Relaxed structures: Al2TiO5

In Al2TiO5, one Al atom in 12 (site 1 of 2) was replaced by Si or Zn. All runs used one cell of 48 atoms, in which the atoms and the lattice relaxed.

Al2TiO5 (Cmc21), relaxed in r2SCAN:
{"group": "Cmc2_1", "cell": {"a": 3.625, "b": 9.445, "c": 9.525}, "sites": [["Al", "4a", 0, 0.1423, 0.4996], ["Al", "4a", 0, 0.1901, 0.1762], ["O", "4a", 0, 0.0438, 0.0506], ["O", "4a", 0, 0.0594, 0.3188], ["O", "4a", 0, 0.2464, 0.6758], ["O", "4a", 0, 0.307, 0.0042], ["O", "4a", 0, 0.318, 0.3496], ["Ti", "4a", 0, 0.1263, 0.8685]]}

Al2TiO5 (Cmc21), relaxed in r2SCAN+D3(BJ)-ATM:
{"group": "Cmc2_1", "cell": {"a": 3.62, "b": 9.425, "c": 9.504}, "sites": [["Al", "4a", 0, 0.1423, 0.4996], ["Al", "4a", 0, 0.1902, 0.1762], ["O", "4a", 0, 0.0438, 0.0508], ["O", "4a", 0, 0.0594, 0.3187], ["O", "4a", 0, 0.2466, 0.6758], ["O", "4a", 0, 0.3073, 0.0042], ["O", "4a", 0, 0.318, 0.3496], ["Ti", "4a", 0, 0.1264, 0.8684]]}

Si substituting for Al (site 1 of 2) in Al2TiO5 (Cmc21), 1 in 12, spin-polarized, relaxed in r2SCAN:
48
Lattice="5.4216 -4.7285 -0.0028 -5.4216 -4.7285 -0.0028 0 -0.0056 -9.531" pbc="T T T"
Al -0.008 -8.076 -9.493
Al -1.799 -3.348 -9.49
O -0.046 -6.491 -8.205
Ti -1.818 -5.896 -8.244
Ti 1.807 -5.945 -8.248
O -1.761 -1.763 -8.202
Ti 0.011 -1.167 -8.241
O 1.807 -4.042 -7.978
O -3.614 -6.274 -7.867
O -0.079 -8.873 -7.795
O -1.728 -4.144 -7.792
O 1.807 -7.071 -6.479
Al 1.807 -2.891 -6.499
Al -0.011 -7.693 -6.425
O -1.775 -7.076 -6.413
Al -1.796 -2.964 -6.422
O -0.033 -2.347 -6.411
O 1.807 -4.326 -5.356
O 0.029 -9.071 -5.23
O -1.836 -4.343 -5.227
O 0.037 -6.588 -4.794
Al 1.807 -6.05 -4.832
O -1.844 -1.859 -4.791
O 1.807 -1.85 -4.804
Al -1.801 -6.109 -4.748
Al -0.006 -1.381 -4.746
Ti 1.807 -3.559 -3.588
Ti 0.004 -8.283 -3.493
Ti -1.811 -3.555 -3.49
O -1.811 -7.758 -3.377
O 0.004 -3.029 -3.374
O 1.807 -7.813 -3.167
O 1.807 -5.325 -3.113
O -1.8 -5.322 -3.037
O -0.008 -0.593 -3.034
Al -1.823 -6.492 -1.658
Al 1.807 -6.53 -1.695
O 1.807 -2.473 -1.67
Al 0.016 -1.763 -1.655
O -0.061 -7.115 -1.627
O -1.747 -2.386 -1.624
O 1.807 -5.06 -0.596
O -1.858 -5.111 -0.47
O 0.05 -0.383 -0.467
Si 1.807 -3.489 -0.109
O -1.968 -7.646 -0.043
O 1.807 -7.583 -0.047
O 0.161 -2.917 -0.041

Si substituting for Al (site 1 of 2) in Al2TiO5 (Cmc21), 1 in 12, spin-polarized, relaxed in PBEsol:
48
Lattice="5.4317 -4.7252 -0.0054 -5.4317 -4.7252 -0.0054 0 -0.0108 -9.5308" pbc="T T T"
Al -0.013 -8.095 -9.504
Al -1.797 -3.37 -9.498
Ti 1.811 -5.972 -8.262
Ti -1.822 -5.913 -8.251
O -0.024 -6.483 -8.195
O -1.787 -1.758 -8.19
Ti 0.012 -1.187 -8.245
O 1.811 -4.086 -7.964
O 1.811 -1.607 -7.936
O -0.054 -8.884 -7.8
O -1.756 -4.159 -7.795
O 1.811 -7.054 -6.489
Al 1.811 -2.904 -6.494
Al -0.011 -7.684 -6.433
O -1.784 -7.069 -6.437
Al -1.8 -2.959 -6.427
O -0.026 -2.344 -6.432
O 1.811 -4.325 -5.34
O 0.02 -9.056 -5.238
O -1.83 -4.331 -5.233
O 0.025 -6.573 -4.806
Al -1.807 -6.092 -4.751
Al 1.811 -6.056 -4.802
O -1.836 -1.848 -4.801
O 1.811 -1.843 -4.82
Al -0.004 -1.366 -4.746
Ti 1.811 -3.538 -3.586
Ti 0.001 -8.257 -3.501
Ti -1.811 -3.532 -3.495
O -1.819 -7.732 -3.358
O 0.008 -3.006 -3.353
O 1.811 -7.767 -3.223
O 1.811 -5.299 -3.092
O -1.814 -5.301 -3.038
O 0.004 -0.576 -3.032
Al -1.821 -6.5 -1.676
Al 1.811 -6.523 -1.706
Al 0.01 -1.775 -1.67
O -0.046 -7.115 -1.633
O 1.811 -2.477 -1.636
O -1.765 -2.389 -1.628
O 1.811 -5.073 -0.565
O -1.853 -5.127 -0.472
O 0.042 -0.401 -0.467
Si 1.811 -3.476 -0.088
O -1.946 -7.662 -0.038
O 1.811 -7.577 -0.044
O 0.135 -2.936 -0.032

Si substituting for Al (site 1 of 2) in Al2TiO5 (Cmc21), 1 in 12, spin-polarized, relaxed in r2SCAN+D3(BJ)-ATM:
48
Lattice="5.4155 -4.7186 -0.0025 -5.4155 -4.7186 -0.0025 0 -0.005 -9.5058" pbc="T T T"
Al -0.008 -8.062 -9.468
Al -1.797 -3.343 -9.466
O -0.045 -6.478 -8.175
Ti -1.816 -5.885 -8.222
Ti 1.805 -5.932 -8.222
O -1.761 -1.759 -8.173
Ti 0.01 -1.166 -8.22
O 1.805 -4.031 -7.955
O -3.61 -6.259 -7.85
O -0.082 -8.855 -7.774
O -1.723 -4.136 -7.771
O 1.805 -7.059 -6.458
Al 1.805 -2.884 -6.481
Al -0.012 -7.672 -6.411
O -1.776 -7.062 -6.396
Al -1.793 -2.953 -6.409
O -0.03 -2.343 -6.394
O 1.805 -4.318 -5.341
O 0.028 -9.049 -5.219
O -1.833 -4.331 -5.217
O 0.033 -6.568 -4.781
Al 1.805 -6.041 -4.815
O -1.838 -1.85 -4.779
O 1.805 -1.843 -4.789
Al -1.8 -6.093 -4.738
Al -0.005 -1.374 -4.736
Ti 1.805 -3.551 -3.577
Ti 0.004 -8.264 -3.484
Ti -1.809 -3.545 -3.482
O -1.81 -7.741 -3.36
O 0.004 -3.023 -3.358
O 1.805 -7.792 -3.168
O 1.805 -5.313 -3.101
O -1.799 -5.309 -3.029
O -0.006 -0.591 -3.027
Al -1.82 -6.482 -1.656
Al 1.805 -6.517 -1.688
O 1.805 -2.467 -1.663
Al 0.014 -1.764 -1.653
O -0.057 -7.099 -1.623
O -1.749 -2.38 -1.621
O 1.805 -5.051 -0.593
O -1.853 -5.102 -0.472
O 0.048 -0.384 -0.469
Si 1.805 -3.482 -0.109
O -1.962 -7.634 -0.044
O 1.805 -7.572 -0.044
O 0.156 -2.915 -0.042

Zn substituting for Al (site 1 of 2) in Al2TiO5 (Cmc21), 1 in 12, spin-polarized, relaxed in r2SCAN:
48
Lattice="5.4463 -4.7583 -0.005 -5.4463 -4.7583 -0.005 0 -0.01 -9.529" pbc="T T T"
Ti -1.813 -5.953 -8.256
Ti 1.815 -5.974 -8.309
Ti -0.002 -1.195 -8.251
O 0.006 -6.48 -8.06
O -1.822 -1.721 -8.055
O 1.815 -1.62 -7.926
O -0.036 -8.943 -7.823
O -1.78 -4.185 -7.818
O 1.815 -4.198 -7.766
Al 0.005 -7.717 -6.456
Al -1.821 -2.959 -6.451
O -1.797 -7.115 -6.428
O 1.815 -7.137 -6.435
Al 1.815 -2.905 -6.447
O -0.019 -2.356 -6.423
O 0.001 -9.115 -5.263
O -1.817 -4.357 -5.258
O 1.815 -4.347 -5.279
O 0.011 -6.615 -4.801
Al -1.807 -6.123 -4.769
Al 1.815 -6.116 -4.794
O -1.826 -1.857 -4.796
O 1.815 -1.848 -4.802
Al -0.008 -1.365 -4.764
Ti -0.006 -8.332 -3.535
Ti -1.809 -3.574 -3.53
Ti 1.815 -3.576 -3.536
O -1.818 -7.801 -3.343
O 1.815 -7.827 -3.318
O 0.003 -3.043 -3.338
O -1.789 -5.338 -3.054
O 1.815 -5.338 -3.061
O -0.026 -0.579 -3.049
O 1.815 -2.343 -1.754
O 0.008 -7.193 -1.7
Al 1.815 -6.626 -1.728
Al -1.788 -6.545 -1.685
O -1.823 -2.435 -1.694
Al -0.028 -1.786 -1.68
O 1.815 -5.307 -0.49
O -1.808 -5.168 -0.486
O -0.008 -0.41 -0.481
O -1.762 -7.599 -0.055
Zn 1.815 -3.4 -0.056
Al 0.019 -8.183 -0.014
O 1.815 -7.732 -0.035
Al -1.835 -3.424 -0.009
O -0.054 -2.841 -0.05

Zn substituting for Al (site 1 of 2) in Al2TiO5 (Cmc21), 1 in 12, spin-polarized, relaxed in PBEsol:
48
Lattice="5.4562 -4.7575 -0.0042 -5.4562 -4.7575 -0.0042 0 -0.0084 -9.535" pbc="T T T"
Al 0.017 -8.187 -9.534
Al -1.836 -3.429 -9.53
Ti -1.82 -5.966 -8.263
Ti 1.819 -5.982 -8.308
Ti 0.001 -1.209 -8.259
O 0.005 -6.504 -8.083
O -1.824 -1.746 -8.079
O 1.819 -1.627 -7.933
O -0.042 -8.962 -7.816
O -1.777 -4.205 -7.812
O 1.819 -4.216 -7.763
Al 0.004 -7.715 -6.46
Al -1.823 -2.957 -6.456
Al 1.819 -2.906 -6.453
O -1.799 -7.11 -6.436
O 1.819 -7.128 -6.445
O -0.02 -2.353 -6.432
O 0.004 -9.106 -5.257
O -1.823 -4.348 -5.253
O 1.819 -4.342 -5.274
O 0.01 -6.607 -4.804
Al -1.812 -6.121 -4.764
Al 1.819 -6.116 -4.783
O -1.828 -1.849 -4.799
O 1.819 -1.843 -4.807
Al -0.007 -1.363 -4.76
Ti -0.007 -8.315 -3.536
Ti -1.811 -3.557 -3.532
Ti 1.819 -3.561 -3.538
O -1.821 -7.779 -3.358
O 0.002 -3.021 -3.354
O 1.819 -7.8 -3.338
O -1.793 -5.315 -3.048
O 1.819 -5.315 -3.049
O -0.025 -0.557 -3.043
O 1.819 -2.346 -1.766
O 0.006 -7.197 -1.705
Al 1.819 -6.628 -1.725
Al -1.794 -6.543 -1.687
O -1.825 -2.439 -1.7
Al -0.025 -1.785 -1.683
O 1.819 -5.315 -0.482
O -1.812 -5.172 -0.478
O -0.006 -0.415 -0.474
O -1.77 -7.6 -0.056
Zn 1.819 -3.413 -0.061
O -0.048 -2.842 -0.052
O 1.819 -7.738 -0.036
